Relaxed structures: B2NP

In B2NP, every P atom was replaced by As or Sb. Each began in the structure of B2NP, and the atoms and the lattice relaxed within its symmetry.

B2NSb (R3m), unstable to distortion according to a learned potential, relaxed in PBE (GPAW):
{"group": "R3m", "cell": {"a": 3.243, "c": 16.042}, "sites": [["B", "3a", 0, 0, 0.0239], ["B", "3a", 0, 0, 0.4827], ["N", "3a", 0, 0, 0.1193], ["Sb", "3a", 0, 0, 0.6242]]}
